Crystal record: ScIn2Al3N6 (Cm)

ScIn2Al3N6 was modelled from ScIn2Ga3N6 (Cm; itself made from InN by substitution) by replacing Ga by Al.

How was it computed?
Structure relaxed by PBE in our DFT code. Also run on that structure: the hybrid r2SCAN0 (our DFT code). Relaxed separately: the machine-learned potential PET-OMat-S.

Computing times, on virtual CPUs of a shared Intel Xeon (Granite Rapids) server
Method | k-points | One run
PBE (our DFT code) | 7×7×3 | 94 s on 1 CPU
SCAN (VASP) | 7×7×3 | not given
r2SCAN0 (our DFT code) | 4×4×2 | 4.5 min on 2 CPUs
PET-OMat-S | n/a | under 1 s on 1 CPU
One run is the wall time to compute the 12-atom cell from scratch, at fixed geometry with those k-points, plus any analysis of its bands, orbitals and charges, which differs between methods.

Where are the atoms?
data_ScIn2Al3N6
_symmetry_space_group_name_H-M 'Cm'
_symmetry_Int_Tables_number 8
_cell_length_a 12.173
_cell_length_b 3.324
_cell_length_c 7.937
_cell_angle_alpha 90
_cell_angle_beta 104.49
_cell_angle_gamma 90
loop_
_atom_site_label
_atom_site_fract_x
_atom_site_fract_y
_atom_site_fract_z
N1 0.405 0 0.8941
N2 0.6787 0 0.9753
N3 0.0728 0 0.3008
N4 0.3544 0 0.3386
N5 0.7445 0 0.5861
N6 0.004 0 0.6418
Sc1 0.6057 0 0.7116
Al1 0.9416 0 0.4008
Al2 0.2273 0 0.4519
Al3 0.8869 0 0.7607
In1 0.2855 0 0.0573
In2 0.5539 0 0.1209

Sc has 4 N at 2.06 to 2.16 Å; Al has 4 N at 1.87 to 1.97 Å; In has 4 N at 2.11 to 2.21 Å.

What does the calculation predict?
Band gap (eV): PBE gives 1.68, r2SCAN0 gives 3.72
Formation energy (eV/atom): PBE gives −0.838, PET-OMat-S gives −0.925
Volume per atom (Å³): PBE gives 12.96, PET-OMat-S gives 12.96
Mean static permittivity: PBE gives 11.3
Bulk modulus (GPa): PBE gives 156, PET-OMat-S gives 153
Harmonic-mean electron mass (m_e): PBE gives 0.239

In PBE the gap is nearly direct; the valence edge is mainly N p.

What is known of its stability?
At 0 K, PBE finds no imaginary vibration at the zone centre.